Crystal record: CoAgCuIn (P3m1)

The starting structure is that of NiIn (P6/mmm), with half of the In replaced by Ag and Ni replaced by equal parts of Co and Cu in one ordered arrangement.

How was it computed?
Structure relaxed by PBEsol in the program VASP. Also run on that structure: MS2 (VASP). Relaxed separately: the machine-learned potential MACE-MPA-0.

Computing times, on virtual CPUs of a shared server
Method | k-points | One run
PBEsol (VASP) | 7×7×4 | 2.2 min on 16 CPUs
MS2 (VASP) | 7×7×4 | 15 min on 12 CPUs
MACE-MPA-0 | n/a | under 1 s on 1 CPU
One run is the wall time to compute the 12-atom cell from scratch, at fixed geometry with those k-points, plus any analysis of its bands, orbitals and charges, which differs between methods.

The density of states is a broadened average over interpolated bands, and can be 20% or more from the value at the Fermi level itself. The spins were started parallel, and another order may lie lower.

Where are the atoms?
The crystal is trigonal (P3m1). Its primitive cell in POSCAR format:
CoAgCuIn
1.0
4.9778 0 0
-2.4889 4.3109 0
0 0 9.1127
Co Cu Ag In
3 3 3 3
Direct
0.0005 0.5003 0.5002
0.4997 0.5003 0.5002
0.4997 0.9995 0.5002
0.0006 0.5003 0.0057
0.4997 0.5003 0.0057
0.4997 0.9994 0.0057
0 0 0.8899
0.3333 0.6667 0.7527
0 0 0.5767
0.6667 0.3333 0.2562
0.3333 0.6667 0.2566
0.6667 0.3333 0.75

What is known of its stability?
At 0 K, MACE-MPA-0 finds it unstable, with imaginary vibration at the zone centre (down to 30i cm⁻¹). In PBEsol it is unstable against its elements.

What does the calculation predict?
Method | Formation energy (eV/atom) | Spin moment per atom (μB) | Volume per atom (Å³) | Density of states within 0.4 eV of E_F (states/eV per atom)
PBEsol | 0.190 | 0.37 | 16.30 | 0.71
MACE-MPA-0 | 0.191 | n/a | 17.27 | n/a
MS2 | n/a | 0.44 | n/a | 0.49

It has no band gap in PBEsol, and the states at the Fermi level are mainly Co d.